Relaxed structures: NaYS2

One point defect at a time was put into NaYS2: Y-on-Na antisite; Y vacancy; Na-on-Y antisite. The perfect cell has 28 atoms. Its lattice was held, and the atoms relaxed.

A neutral Y-on-Na antisite in NaYS2 (R-3m), 28-atom cell, relaxed in r2SCAN (VASP):
{"group": "R-3", "cell": {"a": 10.51, "c": 19.813}, "sites": [["Na", "18f", 0.0436, 0.8119, 0.6662], ["S", "6c", 0, 0, 0.2428], ["S", "18f", 0.0454, 0.814, 0.9141], ["S", "18f", 0.048, 0.8089, 0.4234], ["Y", "3a", 0, 0, 0], ["Y", "3b", 0, 0, 0.5], ["Y", "18f", 0.0461, 0.807, 0.1675]]}

A neutral Y-on-Na antisite in NaYS2 (R-3m), 28-atom cell, relaxed in PBE (GPAW):
{"group": "R-3", "cell": {"a": 10.528, "c": 20.021}, "sites": [["Na", "18f", 0.0433, 0.2312, 0.6666], ["S", "6c", 0, 0, 0.2417], ["S", "18f", 0.0449, 0.2305, 0.9138], ["S", "18f", 0.0486, 0.2394, 0.4244], ["Y", "3a", 0, 0, 0], ["Y", "3b", 0, 0, 0.5], ["Y", "18f", 0.0459, 0.239, 0.1672]]}

A neutral Y vacancy in NaYS2 (R-3m), 28-atom cell, spin-polarized, relaxed in PBE (GPAW):
{"group": "R-3", "cell": {"a": 10.528, "c": 20.021}, "sites": [["Na", "3a", 0, 0, 0], ["Na", "18f", 0.0506, 0.2322, 0.6627], ["S", "6c", 0, 0, 0.2421], ["S", "18f", 0.0476, 0.2383, 0.9094], ["S", "18f", 0.0515, 0.2499, 0.4232], ["Y", "18f", 0.0486, 0.2404, 0.1662]]}

A neutral Na-on-Y antisite in NaYS2 (R-3m), 28-atom cell, spin-polarized, relaxed in r2SCAN (VASP):
{"group": "R-3", "cell": {"a": 10.51, "c": 19.813}, "sites": [["Na", "3a", 0, 0, 0], ["Na", "3b", 0, 0, 0.5], ["Na", "18f", 0.0486, 0.8159, 0.1639], ["S", "6c", 0, 0, 0.2577], ["S", "18f", 0.0469, 0.8091, 0.4101], ["S", "18f", 0.0511, 0.8016, 0.9218], ["Y", "18f", 0.0488, 0.8079, 0.6663]]}

A neutral Na-on-Y antisite in NaYS2 (R-3m), 28-atom cell, spin-polarized, relaxed in PBE (GPAW) (doubtful):
{"group": "R-3", "cell": {"a": 10.528, "c": 20.021}, "sites": [["Na", "3a", 0, 0, 0], ["Na", "3b", 0, 0, 0.5], ["Na", "18f", 0.0485, 0.2336, 0.6644], ["S", "6c", 0, 0, 0.2414], ["S", "18f", 0.0468, 0.2374, 0.909], ["S", "18f", 0.0506, 0.2508, 0.4222], ["Y", "18f", 0.0496, 0.2417, 0.1666]]}

A neutral Na-on-Y antisite in NaYS2 (R-3m), 28-atom cell, spin-polarized, relaxed in LDA (CP2K) (doubtful):
{"group": "R-3", "cell": {"a": 10.294, "c": 19.459}, "sites": [["Na", "3a", 0, 0, 0], ["Na", "3b", 0, 0, 0.5], ["Na", "18f", 0.0492, 0.8154, 0.1646], ["S", "6c", 0, 0, 0.2581], ["S", "18f", 0.0471, 0.8095, 0.4099], ["S", "18f", 0.0507, 0.8008, 0.9214], ["Y", "18f", 0.0498, 0.808, 0.6665]]}
